NbWSe4 (C2/m)

The starting structure is that of WSe2 (P6_3/mmc), with 1/2 of the W replaced by Nb in one ordered arrangement.

How was it computed?
PBE+D3(BJ): plane-wave DFT (GPAW), gave the structure

Computing times, on virtual CPUs of a shared server
Method | k-points | One run
PBE+D3(BJ) (GPAW) | 9×6×9 | 13 min on 8 CPUs
r2SCAN+rVV10 (VASP) | 9×6×9 | not given
One run is the wall time to compute the 12-atom cell from scratch, at fixed geometry with those k-points, plus any analysis of its bands, orbitals and charges, which differs between methods.

The density of states is a broadened average over interpolated bands, and can be 20% or more from the value at the Fermi level itself. The orbitals' densities at the program's own Fermi level add up to more than the PBE+D3(BJ) density of states. Two such values in three are over 10% too low, and some by half.

Where are the atoms?
Monoclinic, C2/m (No. 12), with a = 25.817 Å, b = 3.349 Å, c = 5.798 Å, β = 102.9°
Se 4i (0.0597, 0, 0.731), 4i (0.3069, 0, 0.643), 4i (0.8095, 0, 0.139), 4i (0.5570, 0, 0.222)
Nb 4i (0.1251, 0, 0.450)
W 4i (0.3749, 0, 0.032)

What does the calculation predict?
Property | PBE+D3(BJ)
Formation energy (eV/atom) | −0.704
Volume per atom (Å³) | 20.36
Density of states within 0.4 eV of E_F (states/eV per atom) | 0.46

It has no band gap in PBE+D3(BJ), and the states at the Fermi level are mainly Nb d, W d and Se p.